Relaxed structures: Cu2ZnGeTe4

In Cu2ZnGeTe4, one Ge atom in 4 was replaced by Cr, Fe or Nb. All runs used one cell of 32 atoms, in which the atoms and the lattice relaxed.

Cr substituting for Ge in Cu2ZnGeTe4 (I-4), 1 in 4, spin-polarized, relaxed in r2SCAN:
{"group": "I-4", "cell": {"a": 8.524, "c": 23.875}, "sites": [["Cr", "2d", 0, 0.5, 0.75], ["Cu", "4e", 0, 0, 0.2509], ["Cu", "4f", 0, 0.5, 0.5021], ["Cu", "8g", 0.2466, 0.2506, 0.3751], ["Ge", "2a", 0, 0, 0], ["Ge", "2b", 0, 0, 0.5], ["Ge", "2c", 0, 0.5, 0.25], ["Te", "8g", 0.0054, 0.755, 0.187], ["Te", "8g", 0.0055, 0.2569, 0.4379], ["Te", "8g", 0.0058, 0.2537, 0.9358], ["Te", "8g", 0.0072, 0.7535, 0.6874], ["Zn", "8g", 0.2458, 0.2469, 0.6259]]}

Cr substituting for Ge in Cu2ZnGeTe4 (I-4), 1 in 4, spin-polarized, relaxed in PBEsol:
{"group": "I-4", "cell": {"a": 8.452, "c": 23.616}, "sites": [["Cr", "2d", 0, 0.5, 0.75], ["Cu", "4e", 0, 0, 0.2509], ["Cu", "4f", 0, 0.5, 0.5011], ["Cu", "8g", 0.2476, 0.2496, 0.3747], ["Ge", "2a", 0, 0, 0], ["Ge", "2b", 0, 0, 0.5], ["Ge", "2c", 0, 0.5, 0.25], ["Te", "8g", 0.006, 0.2578, 0.4368], ["Te", "8g", 0.0061, 0.7573, 0.1868], ["Te", "8g", 0.0066, 0.2566, 0.9358], ["Te", "8g", 0.0075, 0.7501, 0.6888], ["Zn", "8g", 0.2458, 0.2483, 0.6261]]}

Fe substituting for Ge in Cu2ZnGeTe4 (I-4), 1 in 4, spin-polarized, relaxed in r2SCAN:
{"group": "I-4", "cell": {"a": 8.494, "c": 23.962}, "sites": [["Cu", "4e", 0, 0, 0.251], ["Cu", "4f", 0, 0.5, 0.5017], ["Cu", "8g", 0.2466, 0.2494, 0.3748], ["Fe", "2d", 0, 0.5, 0.75], ["Ge", "2a", 0, 0, 0], ["Ge", "2b", 0, 0, 0.5], ["Ge", "2c", 0, 0.5, 0.25], ["Te", "8g", 0.0051, 0.257, 0.4376], ["Te", "8g", 0.0058, 0.7554, 0.1871], ["Te", "8g", 0.0062, 0.2541, 0.9357], ["Te", "8g", 0.0071, 0.7504, 0.6883], ["Zn", "8g", 0.2452, 0.2475, 0.6262]]}

Fe substituting for Ge in Cu2ZnGeTe4 (I-4), 1 in 4, spin-polarized, relaxed in PBEsol:
{"group": "I-4", "cell": {"a": 8.422, "c": 23.701}, "sites": [["Cu", "4e", 0, 0, 0.2515], ["Cu", "4f", 0, 0.5, 0.5011], ["Cu", "8g", 0.2471, 0.2486, 0.3744], ["Fe", "2d", 0, 0.5, 0.75], ["Ge", "2a", 0, 0, 0], ["Ge", "2b", 0, 0, 0.5], ["Ge", "2c", 0, 0.5, 0.25], ["Te", "8g", 0.0055, 0.2586, 0.4367], ["Te", "8g", 0.0063, 0.7581, 0.187], ["Te", "8g", 0.0068, 0.2571, 0.9355], ["Te", "8g", 0.0081, 0.7478, 0.6896], ["Zn", "8g", 0.2442, 0.2483, 0.6266]]}

Nb substituting for Ge in Cu2ZnGeTe4 (I-4), 1 in 4, spin-polarized, relaxed in r2SCAN:
{"group": "I-4", "cell": {"a": 8.53, "c": 24.098}, "sites": [["Cu", "4e", 0, 0, 0.2493], ["Cu", "4f", 0, 0.5, 0.5027], ["Cu", "8g", 0.2466, 0.2532, 0.3757], ["Ge", "2a", 0, 0, 0], ["Ge", "2b", 0, 0, 0.5], ["Ge", "2c", 0, 0.5, 0.25], ["Nb", "2d", 0, 0.5, 0.75], ["Te", "8g", 0.005, 0.7575, 0.6857], ["Te", "8g", 0.0057, 0.7543, 0.1869], ["Te", "8g", 0.0058, 0.2534, 0.9359], ["Te", "8g", 0.0063, 0.2577, 0.4385], ["Zn", "8g", 0.246, 0.7484, 0.3761]]}

Nb substituting for Ge in Cu2ZnGeTe4 (I-4), 1 in 4, spin-polarized, relaxed in PBEsol:
{"group": "I-4", "cell": {"a": 8.472, "c": 23.834}, "sites": [["Cu", "4e", 0, 0, 0.2495], ["Cu", "4f", 0, 0.5, 0.5021], ["Cu", "8g", 0.2469, 0.2529, 0.3756], ["Ge", "2a", 0, 0, 0], ["Ge", "2b", 0, 0, 0.5], ["Ge", "2c", 0, 0.5, 0.25], ["Nb", "2d", 0, 0.5, 0.75], ["Te", "8g", 0.0055, 0.7569, 0.6863], ["Te", "8g", 0.0065, 0.26, 0.4376], ["Te", "8g", 0.0066, 0.757, 0.1869], ["Te", "8g", 0.007, 0.2568, 0.9358], ["Zn", "8g", 0.2474, 0.2524, 0.1238]]}
